Crystal record: EuPb6F12Br2 (P-6)

The starting structure is that of Pb7F12Cl2 (P-6), with the Pb on one of its sites replaced by Eu, and Cl replaced by Br.

VASP relaxed the atoms and the lattice in PBE+U, with PBE PAW potentials (F, Br, Eu, Pb_d), a 520 eV cutoff, Gaussian smearing of 0.05 eV, U = 6 eV on Eu f and 3×3×6 k-points along the computed cell's own vectors. The spins are collinear and spin–orbit coupling is left out, so no moment has an orbital part. An atom's moment is the part within a sphere round it, so the atoms' moments needn't add up to the cell's.

Computing times, on virtual CPUs of a shared server
Method | k-points | Work | Runs | Total CPU time
PBE+U (VASP) | 3×3×6 | 1 cell of 21 atoms, relaxed | 3 | 2.3 h
A total includes any relaxation, mostly from another method's geometry, and further runs for band edges, spin states, other properties or references, whose cells and meshes can differ.

The PBE+U formation energy is against the pure elements, each relaxed by the same method. It includes the fitted corrections of Wang et al. (2021) that the Materials Project uses: −0.462 eV for each F and −0.534 eV for each Br. In a test on known compounds, such values lay typically 0.05 eV per atom from measured enthalpies, and over 0.18 in one case of ten. It doesn't show whether the crystal is stable against other compounds.

The crystal is hexagonal (P-6). Its 21-atom cell in extended XYZ format, in Å:
21
Lattice="10.5062 0 0 -5.2531 9.0986 0 0 0 4.0646" pbc="T T T"
F 6.637 1.872 2.032
F 2.508 8.684 0
F 5.566 4.812 2.032
F 1.013 2.584 0
F 7.551 4.026 0
F -3.521 6.929 0
F -1.837 8.25 2.032
F 3.556 2.414 2.032
F -0.973 3.383 2.032
F 4.964 0.546 0
F 2.81 6.564 2.032
F 3.244 4.526 0
Br 0 0 2.032
Br 0 6.066 0
Eu 5.253 3.033 0
Pb 9.112 2.135 0
Pb 4.102 6.824 0
Pb 2.546 0.14 0
Pb -2.64 5.576 2.032
Pb 0.896 8.597 2.032
Pb 1.744 4.024 2.032

Spin moments in μB, in the same order of atoms:
PBE+U: −0.01 0.00 −0.01 0.00 0.00 0.00 0.00 −0.01 0.00 0.00 0.00 0.00 0.00 0.00 6.73 0.00 0.00 0.00 0.00 0.00 0.00

Property | Method and value
Net spin moment of the 21-atom cell | PBE+U gives 7.00 μB
Formation energy | PBE+U gives −2.694 eV/atom
Volume | PBE+U gives 18.50 Å³ per atom

In PBE+U the state given has parallel spins, and a gap at the computed k-points. Its spins started with sizes of 7 μB on Eu. The crystal was relaxed from a start with parallel spins. No other order was tried, so the true one is left open. The relaxation kept the symmetry of the atoms and their starting spins. Any distortions of under 0.02 Å were then averaged out.